Relaxed structures: MgLu2O4

In MgLu2O4, every Lu atom was replaced by Sc or In. Each began in the structure of MgLu2O4, and the atoms and the lattice relaxed within its symmetry.

MgLu2O4 (Cmce), unstable to distortion according to a learned potential, relaxed in PBEsol (VASP):
{"group": "Cmce", "cell": {"a": 5.321, "b": 11.283, "c": 5.489}, "sites": [["Lu", "8f", 0, 0.1416, 0.5056], ["Mg", "4a", 0, 0, 0], ["O", "8e", 0.25, 0.0381, 0.25], ["O", "8f", 0, 0.1824, 0.8929]]}

MgLu2O4 (Cmce), unstable to distortion according to a learned potential, relaxed in r2SCAN (VASP):
{"group": "Cmce", "cell": {"a": 5.311, "b": 11.317, "c": 5.5}, "sites": [["Lu", "8f", 0, 0.1406, 0.5084], ["Mg", "4a", 0, 0, 0], ["O", "8e", 0.25, 0.0354, 0.25], ["O", "8f", 0, 0.1824, 0.8965]]}

MgSc2O4 (Cmce), unstable to distortion according to a learned potential, relaxed in PBEsol (VASP):
{"group": "Cmce", "cell": {"a": 5.47, "b": 11.011, "c": 5.295}, "sites": [["Mg", "4a", 0, 0, 0], ["O", "8e", 0.25, 0.0616, 0.75], ["O", "8f", 0, 0.1802, 0.1492], ["Sc", "8f", 0, 0.1533, 0.5288]]}

MgSc2O4 (Cmce), unstable to distortion according to a learned potential, relaxed in r2SCAN (VASP):
{"group": "Cmce", "cell": {"a": 5.439, "b": 11.002, "c": 5.315}, "sites": [["Mg", "4a", 0, 0, 0], ["O", "8e", 0.25, 0.0581, 0.75], ["O", "8f", 0, 0.1812, 0.1433], ["Sc", "8f", 0, 0.1513, 0.5233]]}

MgIn2O4 (Cmce), unstable to distortion according to a learned potential, relaxed in HSE06 (VASP):
{"group": "Cmce", "cell": {"a": 5.66, "b": 11.394, "c": 5.354}, "sites": [["In", "8f", 0, 0.1563, 0.5359], ["Mg", "4a", 0, 0, 0], ["O", "8e", 0.25, 0.0624, 0.75], ["O", "8f", 0, 0.1714, 0.1574]]}

MgIn2O4 (Cmce), unstable to distortion according to a learned potential, relaxed in PBEsol (VASP):
{"group": "Cmce", "cell": {"a": 5.606, "b": 11.417, "c": 5.366}, "sites": [["In", "8f", 0, 0.1558, 0.5324], ["Mg", "4a", 0, 0, 0], ["O", "8e", 0.25, 0.0606, 0.75], ["O", "8f", 0, 0.1711, 0.1526]]}

MgIn2O4 (Cmce), unstable to distortion according to a learned potential, relaxed in r2SCAN (VASP):
{"group": "Cmce", "cell": {"a": 5.605, "b": 11.391, "c": 5.365}, "sites": [["In", "8f", 0, 0.1546, 0.5307], ["Mg", "4a", 0, 0, 0], ["O", "8e", 0.25, 0.0597, 0.75], ["O", "8f", 0, 0.1718, 0.1509]]}

MgSc2O4 (Cmce), held on the lattice of MgLu2O4, relaxed in HSE06 (VASP):
{"group": "Cmce", "cell": {"a": 5.329, "b": 11.361, "c": 5.503}, "sites": [["Mg", "4a", 0, 0, 0], ["O", "8e", 0.25, 0.0643, 0.25], ["O", "8f", 0, 0.1819, 0.8487], ["Sc", "8f", 0, 0.156, 0.4714]]}

MgSc2O4 (Cmce), held on the lattice of MgLu2O4, relaxed in PBEsol (VASP):
{"group": "Cmce", "cell": {"a": 5.321, "b": 11.283, "c": 5.489}, "sites": [["Mg", "4a", 0, 0, 0], ["O", "8e", 0.25, 0.0646, 0.25], ["O", "8f", 0, 0.1813, 0.8492], ["Sc", "8f", 0, 0.156, 0.4717]]}

MgSc2O4 (Cmce), held on the lattice of MgLu2O4, relaxed in r2SCAN (VASP):
{"group": "Cmce", "cell": {"a": 5.311, "b": 11.317, "c": 5.5}, "sites": [["Mg", "4a", 0, 0, 0], ["O", "8e", 0.25, 0.0618, 0.25], ["O", "8f", 0, 0.1819, 0.854], ["Sc", "8f", 0, 0.1544, 0.4753]]}
